Cd2SnZn2Te5 (Cc)

This crystal was built from Cd2SnZn2Te5 (Imm2; itself made from PbCd4Te5 by substitution) by rearranging the Zn and Cd atoms into a pattern of space group Cc.

Structure relaxed by PBEsol in the program GPAW. Also run on that structure: the hybrid HSE06 (VASP). Relaxed separately: the machine-learned potential PET-MAD-S 1.6.

Computing times, on virtual CPUs of a shared Intel Xeon server
Method | k-points | One run
PBEsol (GPAW) | 3×3×3 | 11 min on 8 CPUs
r2SCAN (VASP) | 3×3×3 | not given
MVS (VASP) | 3×3×3 | not given
HSE06 (VASP) | 2×2×2 | not given
DSH (VASP) | 2×2×2 | not given
PET-MAD-S 1.6 | n/a | under 1 s on 1 CPU
One run is the wall time to compute the 20-atom cell from scratch, at fixed geometry with those k-points, plus any analysis of its bands, orbitals and charges, which differs between methods. One run of DSH (VASP) leaves out the run for its permittivity.

Spin-orbit coupling is left out of the properties listed below, though the crystal holds Te.

The crystal is monoclinic, Cc (No. 9), with a = 8.040 Å, b = 22.815 Å, c = 7.493 Å, β = 110.9°. Its sites are Zn 4a (0.234, 0.6440, 0.489), 4a (0.235, 0.0476, 0.493); Cd 4a (0.235, 0.1447, 0.985), 4a (0.240, 0.4563, 0.498); Sn 4a (0.313, 0.2466, 0.578); Te 4a (0.085, 0.1390, 0.587), 4a (0.111, 0.6448, 0.116), 4a (0.088, 0.4449, 0.102), 4a (0.114, 0.0447, 0.119), 4a (0.219, 0.2541, 0.158). Zn has 4 Te at 2.61 to 2.67 Å; Cd has 4 Te at 2.79 to 2.84 Å; Sn has 4 Te at 2.97 to 3.10 Å.

At 0 K, PET-MAD-S 1.6 finds it unstable against strain. In PBEsol another ordering, of space group P1, lies 2 meV/atom lower.

Band gap (eV): PBEsol gives 1.05, HSE06 gives 1.72
Formation energy (eV/atom): PBEsol gives −0.276, PET-MAD-S 1.6 gives −0.441
Volume per atom (Å³): PBEsol gives 32.10, PET-MAD-S 1.6 gives 33.61

In PBEsol the gap is indirect; the valence edge is mainly Te p.